Relaxed structures: HfSeH2

One point defect at a time was put into HfSeH2: H vacancy (10-fold site); Hf vacancy; Li interstitial. The perfect cell has 32 atoms. Its lattice was held, and the atoms relaxed.

HfSeH2 (R-3m), relaxed in r2SCAN+D3(BJ):
{"group": "R-3m", "cell": {"a": 3.477, "c": 29.103}, "sites": [["H", "6c", 0, 0, 0.1845], ["H", "6c", 0, 0, 0.4571], ["Hf", "6c", 0, 0, 0.1141], ["Se", "6c", 0, 0, 0.2786]]}

HfSeH2 (R-3m), relaxed in rVV10:
{"group": "R-3m", "cell": {"a": 3.526, "c": 29.297}, "sites": [["H", "6c", 0, 0, 0.1846], ["H", "6c", 0, 0, 0.4564], ["Hf", "6c", 0, 0, 0.1138], ["Se", "6c", 0, 0, 0.2798]]}

HfSeH2 (R-3m), relaxed in r2SCAN+rVV10:
{"group": "R-3m", "cell": {"a": 3.482, "c": 29.168}, "sites": [["H", "6c", 0, 0, 0.1845], ["H", "6c", 0, 0, 0.4571], ["Hf", "6c", 0, 0, 0.1141], ["Se", "6c", 0, 0, 0.2785]]}

A neutral H vacancy (10-fold site) in HfSeH2 (R-3m), 32-atom cell, relaxed in r2SCAN+D3(BJ):
{"group": "R3m", "cell": {"a": 6.955, "c": 29.103}, "sites": [["H", "3a", 0, 0, 0.1843], ["H", "3a", 0, 0, 0.4544], ["H", "3a", 0, 0, 0.5399], ["H", "9b", 0.011, 0.5055, 0.4611], ["H", "9b", 0.1673, 0.3346, 0.8776], ["H", "9b", 0.1692, 0.3385, 0.1488], ["H", "9b", 0.1777, 0.3555, 0.516], ["Hf", "3a", 0, 0, 0.1137], ["Hf", "3a", 0, 0, 0.8845], ["Hf", "9b", 0.0014, 0.5007, 0.8863], ["Hf", "9b", 0.0019, 0.5009, 0.1134], ["Se", "3a", 0, 0, 0.2793], ["Se", "3a", 0, 0, 0.7214], ["Se", "9b", 0, 0.5, 0.2783], ["Se", "9b", 0.0037, 0.5018, 0.721]]}

A neutral H vacancy (10-fold site) in HfSeH2 (R-3m), 32-atom cell, relaxed in rVV10:
{"group": "R3m", "cell": {"a": 7.052, "c": 29.297}, "sites": [["H", "3a", 0, 0, 0.1844], ["H", "3a", 0, 0, 0.4538], ["H", "3a", 0, 0, 0.5405], ["H", "9b", 0.0107, 0.5054, 0.4603], ["H", "9b", 0.1674, 0.3347, 0.8782], ["H", "9b", 0.1695, 0.339, 0.1488], ["H", "9b", 0.1786, 0.3573, 0.5159], ["Hf", "3a", 0, 0, 0.1133], ["Hf", "3a", 0, 0, 0.8847], ["Hf", "9b", 0.0016, 0.5008, 0.8866], ["Hf", "9b", 0.0018, 0.5009, 0.1131], ["Se", "3a", 0, 0, 0.2806], ["Se", "3a", 0, 0, 0.7203], ["Se", "9b", 0.0001, 0.5, 0.2795], ["Se", "9b", 0.0038, 0.5019, 0.7198]]}

A neutral H vacancy (10-fold site) in HfSeH2 (R-3m), 32-atom cell, relaxed in r2SCAN+rVV10:
{"group": "R3m", "cell": {"a": 6.964, "c": 29.168}, "sites": [["H", "3a", 0, 0, 0.4601], ["H", "3a", 0, 0, 0.5456], ["H", "3a", 0, 0, 0.8157], ["H", "9b", 0.0013, 0.5006, 0.4558], ["H", "9b", 0.0054, 0.5027, 0.1845], ["H", "9b", 0.0222, 0.5111, 0.8174], ["H", "9b", 0.1721, 0.3442, 0.8722], ["Hf", "3a", 0, 0, 0.1155], ["Hf", "3a", 0, 0, 0.8863], ["Hf", "9b", 0.1674, 0.3348, 0.4471], ["Hf", "9b", 0.1676, 0.3352, 0.2199], ["Se", "3a", 0, 0, 0.2785], ["Se", "3a", 0, 0, 0.7208], ["Se", "9b", 0.1667, 0.3334, 0.0551], ["Se", "9b", 0.1685, 0.337, 0.6122]]}

A neutral Hf vacancy in HfSeH2 (R-3m), 32-atom cell, spin-polarized, relaxed in r2SCAN+D3(BJ):
31
Lattice="6.9548 0 0 3.4774 -6.023 0 0 -4.0153 -9.7009" pbc="T T T"
Se 8.3 -8.65 -8.291
Se 7.08 -6.537 -8.291
Se 3.487 -6.005 -8.087
Se 5.125 -9.075 -8.034
Hf 5.185 -7.038 -6.322
Hf 3.441 -4.017 -6.322
Hf 8.731 -6.992 -6.244
H 5.196 -5.018 -6.231
H 3.477 -7.985 -6.078
H 6.934 -8.03 -6.077
H 1.768 -5.023 -6.078
H 6.967 -6.163 -5.353
H 5.09 -2.912 -5.353
H 3.497 -5.999 -5.32
H 1.867 -2.925 -5.301
H 5.193 -6.989 -4.285
H 3.488 -4.035 -4.285
H 6.952 -4.004 -4.263
H 8.732 -6.992 -4.247
H 5.213 -5.008 -3.614
H 8.691 -5.008 -3.585
H 3.473 -1.998 -3.606
H 6.953 -1.996 -3.585
Hf 3.481 -6.008 -3.295
Hf 6.948 -5.99 -3.344
Hf 1.711 -3.015 -3.324
Hf 5.23 -3.014 -3.344
Se 3.477 -3.995 -1.582
Se 6.925 -4.02 -1.58
Se 1.746 -0.995 -1.582
Se 5.205 -0.998 -1.581

A neutral Hf vacancy in HfSeH2 (R-3m), 32-atom cell, spin-polarized, relaxed in rVV10:
31
Lattice="7.0521 0 0 3.526 -6.1073 0 0 -4.0715 -9.7656" pbc="T T T"
Se 8.451 -8.78 -8.369
Se 7.188 -6.594 -8.369
Se 3.539 -6.087 -8.182
Se 5.208 -9.195 -8.129
Hf 5.26 -7.139 -6.374
Hf 3.488 -4.071 -6.374
Hf 8.854 -7.09 -6.288
H 5.258 -5.094 -6.298
H 7.035 -8.14 -6.151
H 3.527 -8.088 -6.137
H 1.8 -5.097 -6.137
H 7.062 -6.248 -5.392
H 3.546 -6.083 -5.359
H 5.161 -2.955 -5.392
H 1.893 -2.966 -5.342
H 5.261 -7.085 -4.313
H 8.856 -7.089 -4.269
H 3.535 -4.096 -4.313
H 7.045 -4.063 -4.279
H 5.281 -5.081 -3.612
H 8.81 -5.08 -3.583
H 3.518 -2.028 -3.612
H 7.046 -2.026 -3.583
Hf 7.041 -6.075 -3.361
Hf 5.301 -3.06 -3.361
Hf 3.526 -6.094 -3.307
Hf 1.729 -3.06 -3.342
Se 3.522 -4.051 -1.562
Se 7.014 -4.08 -1.562
Se 1.768 -1.013 -1.562
Se 5.273 -1.015 -1.559

A neutral Hf vacancy in HfSeH2 (R-3m), 32-atom cell, spin-polarized, relaxed in r2SCAN+rVV10:
31
Lattice="6.9637 0 0 3.4819 -6.0308 0 0 -4.0205 -9.7226" pbc="T T T"
Se 8.31 -8.662 -8.307
Se 7.088 -6.545 -8.307
Se 5.134 -9.085 -8.05
Se 3.491 -6.013 -8.102
Hf 5.192 -7.048 -6.335
Hf 8.742 -7.002 -6.258
Hf 3.445 -4.023 -6.335
H 5.205 -5.023 -6.246
H 3.481 -7.997 -6.091
H 6.943 -8.04 -6.089
H 1.768 -5.029 -6.091
H 6.976 -6.17 -5.364
H 5.097 -2.916 -5.364
H 3.502 -6.006 -5.332
H 1.868 -2.929 -5.313
H 5.201 -6.998 -4.295
H 8.743 -7.001 -4.257
H 3.492 -4.04 -4.295
H 6.961 -4.01 -4.274
H 5.22 -5.015 -3.623
H 8.702 -5.014 -3.593
H 3.477 -2 -3.615
H 6.962 -1.999 -3.593
Hf 6.957 -5.998 -3.351
Hf 5.237 -3.018 -3.351
Hf 3.485 -6.016 -3.303
Hf 1.713 -3.019 -3.331
Se 3.482 -4 -1.588
Se 6.934 -4.025 -1.585
Se 1.748 -0.997 -1.588
Se 5.212 -0.999 -1.587

A neutral Li interstitial in HfSeH2 (R-3m), 32-atom cell, relaxed in r2SCAN+D3(BJ):
{"group": "R-3m", "cell": {"a": 6.955, "c": 29.103}, "sites": [["H", "6c", 0, 0, 0.1852], ["H", "6c", 0, 0, 0.4572], ["H", "18h", 0.0001, 0.5, 0.4574], ["H", "18h", 0.0019, 0.501, 0.8151], ["Hf", "6c", 0, 0, 0.1156], ["Hf", "18h", 0.0022, 0.5011, 0.8849], ["Li", "3a", 0, 0, 0], ["Se", "6c", 0, 0, 0.2781], ["Se", "18h", 0.0031, 0.5016, 0.2777]]}

A neutral Li interstitial in HfSeH2 (R-3m), 32-atom cell, relaxed in rVV10:
{"group": "R-3m", "cell": {"a": 7.052, "c": 29.297}, "sites": [["H", "6c", 0, 0, 0.1852], ["H", "6c", 0, 0, 0.4567], ["H", "18h", 0, 0.5, 0.4569], ["H", "18h", 0.0022, 0.5011, 0.8151], ["Hf", "6c", 0, 0, 0.1154], ["Hf", "18h", 0.0023, 0.5012, 0.8852], ["Li", "3a", 0, 0, 0], ["Se", "6c", 0, 0, 0.2793], ["Se", "18h", 0.004, 0.502, 0.2788]]}

A neutral Li interstitial in HfSeH2 (R-3m), 32-atom cell, relaxed in r2SCAN+rVV10:
{"group": "R-3m", "cell": {"a": 6.964, "c": 29.168}, "sites": [["H", "6c", 0, 0, 0.1851], ["H", "6c", 0, 0, 0.4572], ["H", "18h", 0.0001, 0.5, 0.4575], ["H", "18h", 0.002, 0.501, 0.8151], ["Hf", "6c", 0, 0, 0.1157], ["Hf", "18h", 0.0022, 0.5011, 0.8849], ["Li", "3a", 0, 0, 0], ["Se", "6c", 0, 0, 0.278], ["Se", "18h", 0.0031, 0.5016, 0.2776]]}
